Relaxed structures: HfZrCN

A uniaxial stress strained HfZrCN along [001]. Positive strain is tensile. Indices refer to the conventional cell of the ordered crystal (P2/m). On the tetragonal axes of the simpler crystal in which C and N aren't told apart, [001] is of the type <101>. The atoms and the rest of the lattice relaxed, so that the only stress is the imposed one.

HfZrCN (P2/m), relaxed in PBEsol (GPAW):
{"group": "P2/m", "cell": {"a": 5.619, "b": 3.241, "c": 5.62, "beta": 109.5}, "sites": [["C", "1b", 0, 0.5, 0], ["C", "1c", 0, 0, 0.5], ["Hf", "2n", 0.2471, 0.5, 0.7491], ["N", "1d", 0.5, 0, 0], ["N", "1h", 0.5, 0.5, 0.5], ["Zr", "2m", 0.2481, 0, 0.2495]]}

HfZrCN (P2/m), relaxed in optB86b-vdW (VASP):
{"group": "P2/m", "cell": {"a": 5.645, "b": 3.256, "c": 5.646, "beta": 109.5}, "sites": [["C", "1b", 0, 0.5, 0], ["C", "1d", 0.5, 0, 0], ["Hf", "2n", 0.2511, 0.5, 0.7533], ["N", "1c", 0, 0, 0.5], ["N", "1h", 0.5, 0.5, 0.5], ["Zr", "2m", 0.2494, 0, 0.2476]]}

HfZrCN (P2/m), relaxed in rev-vdW-DF2 (CP2K):
{"group": "P2/m", "cell": {"a": 5.654, "b": 3.261, "c": 5.654, "beta": 109.51}, "sites": [["C", "1b", 0, 0.5, 0], ["C", "1c", 0, 0, 0.5], ["Hf", "2n", 0.2469, 0.5, 0.7489], ["N", "1d", 0.5, 0, 0], ["N", "1h", 0.5, 0.5, 0.5], ["Zr", "2m", 0.2475, 0, 0.2494]]}

HfZrCN (P2/m), -0.5% uniaxial strain along [001], relaxed in PBEsol (GPAW):
{"group": "P2/m", "cell": {"a": 5.591, "b": 3.244, "c": 5.624, "beta": 109.43}, "sites": [["C", "1b", 0, 0.5, 0], ["C", "1d", 0.5, 0, 0], ["Hf", "2n", 0.2511, 0.5, 0.753], ["N", "1c", 0, 0, 0.5], ["N", "1h", 0.5, 0.5, 0.5], ["Zr", "2m", 0.2493, 0, 0.248]]}

HfZrCN (P2/m), -0.5% uniaxial strain along [001], relaxed in optB86b-vdW (VASP):
{"group": "P2/m", "cell": {"a": 5.616, "b": 3.259, "c": 5.651, "beta": 109.42}, "sites": [["C", "1b", 0, 0.5, 0], ["C", "1d", 0.5, 0, 0], ["Hf", "2n", 0.2513, 0.5, 0.7533], ["N", "1c", 0, 0, 0.5], ["N", "1h", 0.5, 0.5, 0.5], ["Zr", "2m", 0.2492, 0, 0.2475]]}

HfZrCN (P2/m), -0.5% uniaxial strain along [001], relaxed in rev-vdW-DF2 (CP2K):
{"group": "P2/m", "cell": {"a": 5.625, "b": 3.264, "c": 5.658, "beta": 109.42}, "sites": [["C", "1b", 0, 0.5, 0], ["C", "1d", 0.5, 0, 0], ["Hf", "2n", 0.2514, 0.5, 0.7532], ["N", "1c", 0, 0, 0.5], ["N", "1h", 0.5, 0.5, 0.5], ["Zr", "2m", 0.2492, 0, 0.2475]]}

HfZrCN (P2/m), -1% uniaxial strain along [001], relaxed in PBEsol (GPAW):
{"group": "P2/m", "cell": {"a": 5.563, "b": 3.247, "c": 5.629, "beta": 109.36}, "sites": [["C", "1b", 0, 0.5, 0], ["C", "1d", 0.5, 0, 0], ["Hf", "2n", 0.2513, 0.5, 0.753], ["N", "1c", 0, 0, 0.5], ["N", "1h", 0.5, 0.5, 0.5], ["Zr", "2m", 0.2492, 0, 0.2479]]}

HfZrCN (P2/m), -1% uniaxial strain along [001], relaxed in optB86b-vdW (VASP):
{"group": "P2/m", "cell": {"a": 5.588, "b": 3.262, "c": 5.656, "beta": 109.35}, "sites": [["C", "1b", 0, 0.5, 0], ["C", "1d", 0.5, 0, 0], ["Hf", "2n", 0.2514, 0.5, 0.7533], ["N", "1c", 0, 0, 0.5], ["N", "1h", 0.5, 0.5, 0.5], ["Zr", "2m", 0.249, 0, 0.2474]]}

HfZrCN (P2/m), -1% uniaxial strain along [001], relaxed in rev-vdW-DF2 (CP2K):
{"group": "P2/m", "cell": {"a": 5.597, "b": 3.267, "c": 5.663, "beta": 109.35}, "sites": [["C", "1b", 0, 0.5, 0], ["C", "1d", 0.5, 0, 0], ["Hf", "2n", 0.2515, 0.5, 0.7533], ["N", "1c", 0, 0, 0.5], ["N", "1h", 0.5, 0.5, 0.5], ["Zr", "2m", 0.249, 0, 0.2474]]}

HfZrCN (P2/m), -1.5% uniaxial strain along [001], relaxed in PBEsol (GPAW):
{"group": "P2/m", "cell": {"a": 5.535, "b": 3.251, "c": 5.634, "beta": 109.29}, "sites": [["C", "1b", 0, 0.5, 0], ["C", "1d", 0.5, 0, 0], ["Hf", "2n", 0.2515, 0.5, 0.7531], ["N", "1c", 0, 0, 0.5], ["N", "1h", 0.5, 0.5, 0.5], ["Zr", "2m", 0.249, 0, 0.2479]]}

HfZrCN (P2/m), -1.5% uniaxial strain along [001], relaxed in optB86b-vdW (VASP):
{"group": "P2/m", "cell": {"a": 5.56, "b": 3.266, "c": 5.661, "beta": 109.28}, "sites": [["C", "1b", 0, 0.5, 0], ["C", "1d", 0.5, 0, 0], ["Hf", "2n", 0.2516, 0.5, 0.7534], ["N", "1c", 0, 0, 0.5], ["N", "1h", 0.5, 0.5, 0.5], ["Zr", "2m", 0.2488, 0, 0.2474]]}

HfZrCN (P2/m), -1.5% uniaxial strain along [001], relaxed in rev-vdW-DF2 (CP2K):
{"group": "P2/m", "cell": {"a": 5.569, "b": 3.271, "c": 5.668, "beta": 109.28}, "sites": [["C", "1b", 0, 0.5, 0], ["C", "1d", 0.5, 0, 0], ["Hf", "2n", 0.2517, 0.5, 0.7533], ["N", "1c", 0, 0, 0.5], ["N", "1h", 0.5, 0.5, 0.5], ["Zr", "2m", 0.2488, 0, 0.2473]]}

HfZrCN (P2/m), -1.5% uniaxial strain along [001], other dimensions held, relaxed in PBEsol (GPAW):
{"group": "P2/m", "cell": {"a": 5.535, "b": 3.241, "c": 5.609, "beta": 109.23}, "sites": [["C", "1b", 0, 0.5, 0], ["C", "1d", 0.5, 0, 0], ["Hf", "2n", 0.2515, 0.5, 0.7529], ["N", "1c", 0, 0, 0.5], ["N", "1h", 0.5, 0.5, 0.5], ["Zr", "2m", 0.249, 0, 0.248]]}

HfZrCN (P2/m), -1.5% uniaxial strain along [001], other dimensions held, relaxed in optB86b-vdW (VASP):
{"group": "P2/m", "cell": {"a": 5.56, "b": 3.256, "c": 5.638, "beta": 109.22}, "sites": [["C", "1b", 0, 0.5, 0], ["C", "1d", 0.5, 0, 0], ["Hf", "2n", 0.2516, 0.5, 0.7532], ["N", "1c", 0, 0, 0.5], ["N", "1h", 0.5, 0.5, 0.5], ["Zr", "2m", 0.2488, 0, 0.2475]]}

HfZrCN (P2/m), -1.5% uniaxial strain along [001], other dimensions held, relaxed in rev-vdW-DF2 (CP2K):
{"group": "P2/m", "cell": {"a": 5.569, "b": 3.261, "c": 5.645, "beta": 109.24}, "sites": [["C", "1b", 0, 0.5, 0], ["C", "1d", 0.5, 0, 0], ["Hf", "2n", 0.2515, 0.5, 0.7531], ["N", "1c", 0, 0, 0.5], ["N", "1h", 0.5, 0.5, 0.5], ["Zr", "2m", 0.2489, 0, 0.2475]]}
